SrLaCu4Si4 (Cmmm)

SrLaCu4Si4 was built from SrCu2Si2 (I4/mmm) by replacing 50% of the Sr by La in an ordered pattern.

VASP relaxed the cell in PBEsol, with PBE PAW potentials (Si, Cu, Sr_sv, La), a 500 eV cutoff, Gaussian smearing of 0.1 eV. A copy was also relaxed with the machine-learned potential PET-OMAD-S.

Computing times, on virtual CPUs of a shared Intel Xeon server
Method | k-points | One run
PBEsol (VASP) | 6×6×5 | 4.5 min on 1 CPU
TPSS (VASP) | 6×6×5 | 13 min on 2 CPUs
PET-OMAD-S | n/a | under 1 s on 1 CPU
One run is the wall time to compute the 10-atom cell from scratch, at fixed geometry with those k-points, plus any analysis of its bands, orbitals and charges, which differs between methods.

The thermal expansion is from quasi-harmonic theory to first order, for the perfect crystal. Against 85 measured crystals, PBEsol's mean coefficient was typically 8% off in insulators and 12% in metals, mostly too low, and one time in ten a quarter off or more. The phonons were computed in supercells, with k-meshes of their own and a smearing of 0.3 eV. The learned potential's expansion is only a rough guide: typically 10% off PBEsol's, and at times a third or more. A metal's electrons add a small part, which the learned potential leaves out. The heat capacity is that of harmonic phonons and any free electrons at the static lattice, with the work of expansion. Against 97 measured crystals, PBEsol's heat capacity was typically 1.5% off, and one time in ten 5% or more.

The crystal is orthorhombic (Cmmm). Its primitive cell in POSCAR format:
SrLaCu4Si4
1.0
-2.0561 -2.0561 -4.9307
2.0561 2.0561 -4.9307
4.1245 -4.1245 0
Si Cu La Sr
4 4 1 1
Direct
0.3771 0.3771 0
0.8765 0.8765 0.5
0.1235 0.1235 0.5
0.6229 0.6229 0
0 0.5 0.7508
0.5 0 0.2492
0.5 0 0.7508
0 0.5 0.2492
0 0 0
0.5 0.5 0.5

Property | Method and value
Formation energy (eV/atom) | PBEsol gives −0.516, PET-OMAD-S gives −0.509
Volume per atom (Å³) | PBEsol gives 16.73, PET-OMAD-S gives 16.64
Mean linear thermal expansion coefficient at 300 K (10⁻⁶/K) | PBEsol gives 12.0, PET-OMAD-S gives 12.6
Heat capacity at constant pressure at 300 K (J/(K·mol of atoms)) | PBEsol gives 23.5, PET-OMAD-S gives 23.4

It has no band gap in PBEsol.

At 0 K, PBEsol finds no imaginary vibration at the zone centre.